Computed properties of NiAl7 (Cmmm)

The starting structure is that of Al (Fm-3m), with 1/8 of the Al replaced by Ni in one ordered arrangement.

The geometry is from PBE (GPAW, 600 eV cutoff) under symmetry constraints.

Computing times, on virtual CPUs of a shared server
Method | k-points | One run
PBE (GPAW) | 6×6×14 | 3.9 min on 2 CPUs
r2SCAN (GPAW) | 6×6×14 | 6.8 min on 4 CPUs
One run is the wall time to compute the 8-atom cell from scratch, at fixed geometry with those k-points, plus any analysis of its bands, orbitals and charges, which differs between methods.

A machine-learned potential finds that this structure, once disturbed, distorts and gains at least 12 meV per atom. The density of states is a broadened average over interpolated bands, and can be 20% or more from the value at the Fermi level itself. The properties listed below are for a state with no moment on Ni. The k-mesh alone can make changes of about 3% in the density of states, so its trend here is hardly resolved.

Formation energy (eV/atom): PBE gives −0.125
Volume per atom (Å³): PBE gives 15.48
Density of states at E_F (states/eV per atom): PBE gives 0.39

It has no band gap in PBE, and the states at the Fermi level are mainly Ni d and Al p. The machine-learned potential SevenNet-0 has no result, as it relaxes the parent to another structure.

The crystal is orthorhombic (Cmmm). Its primitive cell in POSCAR format:
NiAl7
1.0
3.835 0 5.8075
3.835 0 -5.8075
0 2.7795 0
Al Ni
7 1
Direct
0.7666 0.2334 0
0.3978 0.1616 0.5
0 0 0
0.6022 0.8384 0.5
0.2334 0.7666 0
0.8384 0.6022 0.5
0.1616 0.3978 0.5
0.5 0.5 0